Computed properties of Co2Cu2AlGaAs2 (Pm)

This crystal was modelled from CoCuGaAs (Pmn21; itself made from PdGe by substitution) by making a 1 + 1 superlattice of Ga and Al (100) planes (on the ordered crystal's own axes).

How was it computed?
The geometry is from PBE (our DFT code, 420 eV cutoff) under symmetry constraints. Single-point runs followed with r2SCAN (VASP). Values from the machine-learned potential SevenNet-l3i5 follow a separate relaxation.

Computing times, on virtual CPUs of a shared Intel Xeon (Granite Rapids) server
Method | k-points | One run
PBE (our DFT code) | 10×6×6 | 2 min on 2 CPUs
r2SCAN (VASP) | 10×6×6 | not given
SevenNet-l3i5 | n/a | under 1 s on 1 CPU
One run is the wall time to compute the 8-atom cell from scratch, at fixed geometry with those k-points, plus any analysis of its bands, orbitals and charges, which differs between methods.

The density of states is a broadened average over interpolated bands, and can be 20% or more from the value at the Fermi level itself. The properties listed below are for a state with no moment on Co. The k-mesh alone can make changes of about 3% in the density of states, so its trend here is hardly resolved.

Where are the atoms?
data_Co2Cu2AlGaAs2
_symmetry_space_group_name_H-M 'Pm'
_symmetry_Int_Tables_number 6
_cell_length_a 5.768
_cell_length_b 3.344
_cell_length_c 5.856
_cell_angle_alpha 90
_cell_angle_beta 90.31
_cell_angle_gamma 90
loop_
_atom_site_label
_atom_site_fract_x
_atom_site_fract_y
_atom_site_fract_z
Co1 0.277 0 0.8209
Co2 0.7222 0.5 0.3252
Cu1 0.2723 0.5 0.1824
Cu2 0.7267 0 0.6825
Al1 0.0419 0 0.4172
Ga1 0.9618 0.5 0.9107
As1 0.4058 0.5 0.5792
As2 0.5923 0 0.0817

What does the calculation predict?
Property | Method and value
Formation energy (eV/atom) | PBE gives −0.143, SevenNet-l3i5 gives −0.167
Volume per atom (Å³) | PBE gives 14.12, SevenNet-l3i5 gives 13.89
Bulk modulus (GPa) | SevenNet-l3i5 gives 117
Density of states within 0.4 eV of E_F (states/eV per atom) | PBE gives 0.45, r2SCAN gives 0.41

It has no band gap in PBE.

What is known of its stability?
At 0 K, SevenNet-l3i5 finds no imaginary vibration in a supercell of 64 atoms.